Relaxed structures: Rb2TiBr6

In Rb2TiBr6, a fraction x of the Br atoms was replaced by Cl. Every composition used one cell of 9 atoms with 6 of these sites, and the atoms and the lattice relaxed.

Rb2TiBr6 (Fm-3m), relaxed in r2SCAN+D3(BJ) (our DFT code):
{"group": "Fm-3m", "cell": {"a": 10.421}, "sites": [["Br", "24e", 0, 0, 0.2411], ["Rb", "8c", 0.25, 0.25, 0.25], ["Ti", "4a", 0, 0, 0]]}

Rb2TiBr6 (Fm-3m), relaxed in MS1 (VASP):
{"group": "Fm-3m", "cell": {"a": 10.749}, "sites": [["Br", "24e", 0, 0, 0.2351], ["Rb", "8c", 0.25, 0.25, 0.25], ["Ti", "4a", 0, 0, 0]]}

Rb2TiBr4Cl2 (I4/mmm), relaxed in r2SCAN (our DFT code):
{"group": "I4/mmm", "cell": {"a": 7.422, "c": 10.207}, "sites": [["Br", "8h", 0.2409, 0.2409, 0], ["Cl", "4e", 0, 0, 0.2284], ["Rb", "4d", 0, 0.5, 0.25], ["Ti", "2a", 0, 0, 0]]}

Rb2TiBr4Cl2 (I4/mmm), relaxed in MS1 (VASP):
{"group": "I4/mmm", "cell": {"a": 7.55, "c": 10.387}, "sites": [["Br", "8h", 0.2377, 0.2377, 0], ["Cl", "4e", 0, 0, 0.2253], ["Rb", "4d", 0, 0.5, 0.25], ["Ti", "2a", 0, 0, 0]]}

Rb2TiBr2Cl4 (I4/mmm), relaxed in MS1 (VASP):
{"group": "I4/mmm", "cell": {"a": 7.335, "c": 10.446}, "sites": [["Br", "4e", 0, 0, 0.2433], ["Cl", "8h", 0.2268, 0.2268, 0], ["Rb", "4d", 0, 0.5, 0.25], ["Ti", "2a", 0, 0, 0]]}

Rb2TiBrCl5 (I4mm), relaxed in r2SCAN (our DFT code):
{"group": "I4mm", "cell": {"a": 7.15, "c": 10.131}, "sites": [["Br", "2a", 0, 0, 0.2464], ["Cl", "2a", 0, 0, 0.7644], ["Cl", "8c", 0.2322, 0.2322, 0.9991], ["Rb", "4b", 0, 0.5, 0.2485], ["Ti", "2a", 0, 0, 0.9959]]}

Rb2TiBrCl5 (I4mm), relaxed in MS1 (VASP):
{"group": "I4mm", "cell": {"a": 7.277, "c": 10.314}, "sites": [["Br", "2a", 0, 0, 0.2435], ["Cl", "2a", 0, 0, 0.7685], ["Cl", "8c", 0.2289, 0.2289, 0.9991], ["Rb", "4b", 0, 0.5, 0.2471], ["Ti", "2a", 0, 0, 0.9973]]}

Rb2TiCl6 (Fm-3m), relaxed in r2SCAN+D3(BJ) (our DFT code):
{"group": "Fm-3m", "cell": {"a": 9.877}, "sites": [["Cl", "24e", 0, 0, 0.2376], ["Rb", "8c", 0.25, 0.25, 0.25], ["Ti", "4a", 0, 0, 0]]}

Rb2TiCl6 (Fm-3m), relaxed in MS1 (VASP):
{"group": "Fm-3m", "cell": {"a": 10.192}, "sites": [["Cl", "24e", 0, 0, 0.2315], ["Rb", "8c", 0.25, 0.25, 0.25], ["Ti", "4a", 0, 0, 0]]}
